Relaxed structures: Cs16SeCl11Br4

A second Se atom was put on Cl sites at different distances from the first, in Se-doped Cs4Cl3Br. All runs used one cell of 32 atoms, in which the atoms and the lattice relaxed.

Cs16SeCl11Br4 (C2/m), spin-polarized, relaxed in HSE06:
{"group": "C2/m", "cell": {"a": 17.392, "b": 20.271, "c": 10.083, "beta": 124.75}, "sites": [["Br", "8j", 0.2473, 0.3759, 0.498], ["Cl", "2a", 0, 0, 0], ["Cl", "2b", 0, 0.5, 0], ["Cl", "2c", 0, 0, 0.5], ["Cl", "4g", 0, 0.2461, 0], ["Cl", "4h", 0, 0.248, 0.5], ["Cl", "8j", 0.2471, 0.1263, 0.9945], ["Cs", "4i", 0.2432, 0, 0.2303], ["Cs", "4i", 0.2484, 0.5, 0.2412], ["Cs", "8j", 0.0017, 0.1241, 0.7497], ["Cs", "8j", 0.0069, 0.37, 0.7629], ["Cs", "8j", 0.2487, 0.2509, 0.7549], ["Se", "2d", 0, 0.5, 0.5]]}

Cs16SeCl11Br4 (C2/m), spin-polarized, relaxed in PBEsol:
{"group": "C2/m", "cell": {"a": 17.013, "b": 19.838, "c": 9.875, "beta": 124.73}, "sites": [["Br", "8j", 0.2469, 0.3761, 0.4975], ["Cl", "2a", 0, 0, 0], ["Cl", "2b", 0, 0.5, 0], ["Cl", "2c", 0, 0, 0.5], ["Cl", "4g", 0, 0.2459, 0], ["Cl", "4h", 0, 0.2483, 0.5], ["Cl", "8j", 0.2469, 0.1263, 0.9946], ["Cs", "4i", 0.2439, 0, 0.231], ["Cs", "4i", 0.2485, 0.5, 0.2404], ["Cs", "8j", 0.0016, 0.1241, 0.7495], ["Cs", "8j", 0.0072, 0.3702, 0.7634], ["Cs", "8j", 0.2487, 0.2509, 0.755], ["Se", "2d", 0, 0.5, 0.5]]}

Cs16SeCl11Br4 (C2/m), spin-polarized, relaxed in r2SCAN:
{"group": "C2/m", "cell": {"a": 17.295, "b": 20.168, "c": 10.034, "beta": 124.72}, "sites": [["Br", "8j", 0.247, 0.3761, 0.4972], ["Cl", "2a", 0, 0, 0], ["Cl", "2b", 0, 0.5, 0], ["Cl", "2c", 0, 0, 0.5], ["Cl", "4g", 0, 0.2452, 0], ["Cl", "4h", 0, 0.2483, 0.5], ["Cl", "8j", 0.2469, 0.1263, 0.9945], ["Cs", "4i", 0.2434, 0, 0.2303], ["Cs", "4i", 0.2485, 0.5, 0.2398], ["Cs", "8j", 0.0017, 0.124, 0.7494], ["Cs", "8j", 0.0073, 0.3699, 0.7644], ["Cs", "8j", 0.2487, 0.251, 0.7552], ["Se", "2d", 0, 0.5, 0.5]]}

Cs8SeCl5Br2 (C2/m), close pair, spin-polarized, relaxed in HSE06:
{"group": "C2/m", "cell": {"a": 17.531, "b": 20.402, "c": 10.084, "beta": 125.09}, "sites": [["Br", "8j", 0.245, 0.1235, 0.4954], ["Cl", "2b", 0, 0.5, 0], ["Cl", "2d", 0, 0.5, 0.5], ["Cl", "4g", 0, 0.2554, 0], ["Cl", "4h", 0, 0.2553, 0.5], ["Cl", "8j", 0.2442, 0.3724, 0.9944], ["Cs", "4i", 0.2442, 0.5, 0.7566], ["Cs", "4i", 0.2442, 0.5, 0.2315], ["Cs", "8j", 0.0001, 0.3766, 0.25], ["Cs", "8j", 0.0102, 0.1347, 0.7602], ["Cs", "8j", 0.25, 0.2499, 0.2451], ["Se", "2a", 0, 0, 0], ["Se", "2c", 0, 0, 0.5]]}

Cs8SeCl5Br2 (C2/m), close pair, spin-polarized, relaxed in PBEsol:
{"group": "C2/m", "cell": {"a": 17.092, "b": 20.118, "c": 9.793, "beta": 124.93}, "sites": [["Br", "8j", 0.2461, 0.1238, 0.4961], ["Cl", "2b", 0, 0.5, 0], ["Cl", "2d", 0, 0.5, 0.5], ["Cl", "4g", 0, 0.256, 0], ["Cl", "4h", 0, 0.2561, 0.5], ["Cl", "8j", 0.2456, 0.3732, 0.9956], ["Cs", "4i", 0.2455, 0.5, 0.2341], ["Cs", "4i", 0.2455, 0.5, 0.7568], ["Cs", "8j", 0.0009, 0.377, 0.7509], ["Cs", "8j", 0.0084, 0.1354, 0.7584], ["Cs", "8j", 0.25, 0.25, 0.7558], ["Se", "2a", 0, 0, 0], ["Se", "2c", 0, 0, 0.5]]}

Cs8SeCl5Br2 (Imma), middle pair, spin-polarized, relaxed in HSE06:
{"group": "Imma", "cell": {"a": 14.337, "b": 20.389, "c": 10.103}, "sites": [["Br", "8h", 0, 0.1265, 0.5013], ["Cl", "4c", 0.25, 0.25, 0.25], ["Cl", "8g", 0.25, 0.002, 0.75], ["Cl", "8h", 0, 0.1227, 0.0054], ["Cs", "4e", 0, 0.25, 0.2436], ["Cs", "4e", 0, 0.25, 0.7687], ["Cs", "8h", 0, 0.0018, 0.7552], ["Cs", "16j", 0.2451, 0.1212, 0.008], ["Se", "4d", 0.25, 0.25, 0.75]]}

Cs8SeCl5Br2 (Imma), middle pair, spin-polarized, relaxed in PBEsol:
{"group": "Imma", "cell": {"a": 13.97, "b": 19.965, "c": 9.887}, "sites": [["Br", "8h", 0, 0.1263, 0.5], ["Cl", "4d", 0.25, 0.25, 0.75], ["Cl", "8g", 0.25, 0.0025, 0.25], ["Cl", "8h", 0, 0.1232, 0.996], ["Cs", "4e", 0, 0.25, 0.2353], ["Cs", "4e", 0, 0.25, 0.758], ["Cs", "8h", 0, 0.0019, 0.2441], ["Cs", "16j", 0.2454, 0.1214, 0.9918], ["Se", "4c", 0.25, 0.25, 0.25]]}

Cs8SeCl5Br2 (Imma), middle pair, spin-polarized, relaxed in r2SCAN:
{"group": "Imma", "cell": {"a": 14.241, "b": 20.301, "c": 10.049}, "sites": [["Br", "8h", 0, 0.1268, 0.4996], ["Cl", "4d", 0.25, 0.25, 0.75], ["Cl", "8g", 0.25, 0.0032, 0.25], ["Cl", "8h", 0, 0.1227, 0.9951], ["Cs", "4e", 0, 0.25, 0.2322], ["Cs", "4e", 0, 0.25, 0.7587], ["Cs", "8h", 0, 0.0021, 0.2445], ["Cs", "16j", 0.245, 0.1211, 0.9905], ["Se", "4c", 0.25, 0.25, 0.25]]}

Cs8SeCl5Br2 (P2/m), far pair, spin-polarized, relaxed in HSE06:
{"group": "P2/m", "cell": {"a": 8.67, "b": 10.206, "c": 8.866, "beta": 109.7}, "sites": [["Br", "2l", 0.5, 0.2467, 0.5], ["Cl", "1d", 0.5, 0, 0], ["Cl", "1e", 0.5, 0.5, 0], ["Cl", "1f", 0, 0.5, 0.5], ["Cl", "2i", 0, 0.255, 0], ["Cs", "2m", 0.2455, 0, 0.2296], ["Cs", "2n", 0.2425, 0.5, 0.2476], ["Cs", "4o", 0.2489, 0.2581, 0.759], ["Se", "1c", 0, 0, 0.5]]}

Cs8SeCl5Br2 (P2/m), far pair, spin-polarized, relaxed in PBEsol:
{"group": "P2/m", "cell": {"a": 8.473, "b": 9.989, "c": 8.679, "beta": 109.67}, "sites": [["Br", "2l", 0.5, 0.2458, 0.5], ["Cl", "1d", 0.5, 0, 0], ["Cl", "1e", 0.5, 0.5, 0], ["Cl", "1f", 0, 0.5, 0.5], ["Cl", "2i", 0, 0.2551, 0], ["Cs", "2m", 0.2442, 0, 0.2299], ["Cs", "2n", 0.2425, 0.5, 0.2475], ["Cs", "4o", 0.2492, 0.2576, 0.7591], ["Se", "1c", 0, 0, 0.5]]}

Cs8SeCl5Br2 (P2/m), far pair, spin-polarized, relaxed in r2SCAN:
{"group": "P2/m", "cell": {"a": 8.615, "b": 10.161, "c": 8.826, "beta": 109.71}, "sites": [["Br", "2l", 0.5, 0.2458, 0.5], ["Cl", "1d", 0.5, 0, 0], ["Cl", "1e", 0.5, 0.5, 0], ["Cl", "1f", 0, 0.5, 0.5], ["Cl", "2i", 0, 0.2552, 0], ["Cs", "2m", 0.2442, 0, 0.2288], ["Cs", "2n", 0.2422, 0.5, 0.2475], ["Cs", "4o", 0.2498, 0.2581, 0.7598], ["Se", "1c", 0, 0, 0.5]]}
